Magnetic moments of Ca2Mn7F18 (P-1)

The starting structure is that of Ba2Zn7F18 (P-1), with Zn replaced by Mn, and Ba replaced by Ca.

VASP relaxed the atoms and the lattice in PBE+U, with PBE PAW potentials (F, Ca_pv, Mn_pv), a 520 eV cutoff, Gaussian smearing of 0.05 eV, U = 3.9 eV on Mn d and 4×3×3 k-points along the computed cell's own vectors. r2SCAN was run once at that geometry, with no U, from the same starting spins. The spins are collinear and spin–orbit coupling is left out, so no moment has an orbital part. An atom's moment is the part within a sphere round it, so the atoms' moments needn't add up to the cell's. In a test, such moments on V to Ni lay typically 0.2 to 0.4 μB from measured ordered moments. In a test, a search of spin orders like the one below ended with antiparallel spins for three in four known antiferromagnets, and with parallel ones for seven in eight ferromagnets.

Computing times, on virtual CPUs of a shared Intel Xeon server
Method | k-points | Work | Runs | Total CPU time
PBE+U (VASP) | 4×3×3 | 1 cell of 27 atoms, relaxed | 6 | 6.2 h
r2SCAN (VASP) | 4×3×3 | 1 cell of 27 atoms, fixed geometry | 1 | 2 h
A total includes any relaxation, mostly from another method's geometry, and further runs for band edges, spin states, other properties or references, whose cells and meshes can differ.

The atoms moved far, or the cell changed much in shape, as it relaxed. So its bonds may not be those of the starting structure. The PBE+U formation energy is against the pure elements, each relaxed by the same method but with no U on Mn. It includes the fitted corrections of Wang et al. (2021) that the Materials Project uses: −0.462 eV for each F and −1.668 eV for each Mn. In a test on known compounds, such values lay typically 0.05 eV per atom from measured enthalpies, and over 0.18 in one case of ten. It doesn't show whether the crystal is stable against other compounds.

The crystal is triclinic, P-1 (No. 2), with a = 7.025 Å, b = 7.309 Å, c = 8.072 Å, α = 92.8°, β = 95.8°, γ = 111.1°. These and the sites are of the conventional cell, and the computed one has 27 atoms.

Element | Site | Position | Spin moment in PBE+U (μB) | Spin moment in r2SCAN (μB)
F | 2i | 0.5464, 0.4765, 0.3124 | 0.03 | 0.04
F | 2i | 0.9203, 0.2622, 0.0686 | 0.00 | 0.00
F | 2i | 0.3143, 0.0457, 0.4427 | −0.03 | −0.04
F | 2i | 0.0094, 0.7449, 0.5975 | 0.00 | −0.01
F | 2i | 0.0684, 0.1543, 0.7450 | −0.02 | −0.02
F | 2i | 0.2868, 0.1535, 0.1007 | 0.02 | 0.02
F | 2i | 0.2339, 0.6496, 0.3403 | 0.00 | 0.00
F | 2i | 0.4556, 0.0574, 0.7971 | 0.00 | 0.00
F | 2i | 0.3279, 0.5335, 0.0231 | 0.05 | 0.08
Ca | 2i | 0.6486, 0.2253, 0.3858 | 0.00 | 0.00
Mn | 1b | 0, 0, 1/2 | −4.67 | −4.61
Mn | 2i | 0.2160, 0.8576, 0.1642 | −4.67 | −4.60
Mn | 2i | 0.1973, 0.3700, 0.2257 | 4.67 | 4.60
Mn | 2i | 0.6347, 0.7025, 0.1326 | 4.68 | 4.62

Net spin moment of the 27-atom cell: PBE+U gives 5.00 μB, r2SCAN gives 5.00 μB
Formation energy: PBE+U gives −3.188 eV/atom
Volume: PBE+U gives 14.19 Å³ per atom

In PBE+U the state given has antiparallel spins that don't cancel, and a gap at the computed k-points. Its spins started with sizes of 5 μB on Mn. The crystal was first relaxed from a start with parallel spins, and two other patterns of signs were then tried at that geometry. The lower lay 12 meV per atom of Mn below the first state, so it was relaxed in its turn and is the one given. The first had parallel spins, with a net moment of 35.00 μB for this cell. An order that wasn't tried may lie lower. The relaxation kept the symmetry of the atoms and their starting spins. Any distortions of under 0.02 Å were then averaged out.